Relaxed structures: LiMgRh8Zn2Ga4

In LiMgRh8Zn2Ga4, every Rh atom was replaced by Ir or Au. Each began in the structure of LiMgRh8Zn2Ga4, and the atoms and the lattice relaxed within its symmetry.

LiMgRh8Zn2Ga4 (I4/mmm), relaxed in PBEsol (GPAW):
{"group": "I4/mmm", "cell": {"a": 5.971, "c": 11.979}, "sites": [["Ga", "4c", 0, 0.5, 0], ["Ga", "4d", 0, 0.5, 0.25], ["Li", "2a", 0, 0, 0], ["Mg", "2b", 0, 0, 0.5], ["Rh", "16m", 0.2459, 0.2459, 0.1265], ["Zn", "4e", 0, 0, 0.2535]]}

LiMgIr8Zn2Ga4 (I4/mmm), relaxed in PBEsol (GPAW):
{"group": "I4/mmm", "cell": {"a": 5.998, "c": 12.023}, "sites": [["Ga", "4c", 0, 0.5, 0], ["Ga", "4d", 0, 0.5, 0.25], ["Ir", "16m", 0.2441, 0.2441, 0.1262], ["Li", "2a", 0, 0, 0], ["Mg", "2b", 0, 0, 0.5], ["Zn", "4e", 0, 0, 0.256]]}

LiMgAu8Zn2Ga4 (I4/mmm), relaxed in PBEsol (GPAW):
{"group": "I4/mmm", "cell": {"a": 6.26, "c": 13.115}, "sites": [["Au", "16m", 0.2447, 0.2447, 0.1266], ["Ga", "4c", 0, 0.5, 0], ["Ga", "4d", 0, 0.5, 0.25], ["Li", "2a", 0, 0, 0], ["Mg", "2b", 0, 0, 0.5], ["Zn", "4e", 0, 0, 0.2546]]}

LiMgAu8Zn2Ga4 (I4/mmm), held on the lattice of LiMgRh8Zn2Ga4, relaxed in r2SCAN (VASP):
{"group": "I4/mmm", "cell": {"a": 5.976, "c": 12.005}, "sites": [["Au", "16m", 0.2417, 0.2417, 0.1237], ["Ga", "4c", 0, 0.5, 0], ["Ga", "4d", 0, 0.5, 0.25], ["Li", "2a", 0, 0, 0], ["Mg", "2b", 0, 0, 0.5], ["Zn", "4e", 0, 0, 0.2586]]}

LiMgAu8Zn2Ga4 (I4/mmm), held on the lattice of LiMgRh8Zn2Ga4, relaxed in PBEsol (GPAW):
{"group": "I4/mmm", "cell": {"a": 5.97, "c": 11.979}, "sites": [["Au", "16m", 0.2419, 0.2419, 0.124], ["Ga", "4c", 0, 0.5, 0], ["Ga", "4d", 0, 0.5, 0.25], ["Li", "2a", 0, 0, 0], ["Mg", "2b", 0, 0, 0.5], ["Zn", "4e", 0, 0, 0.2584]]}
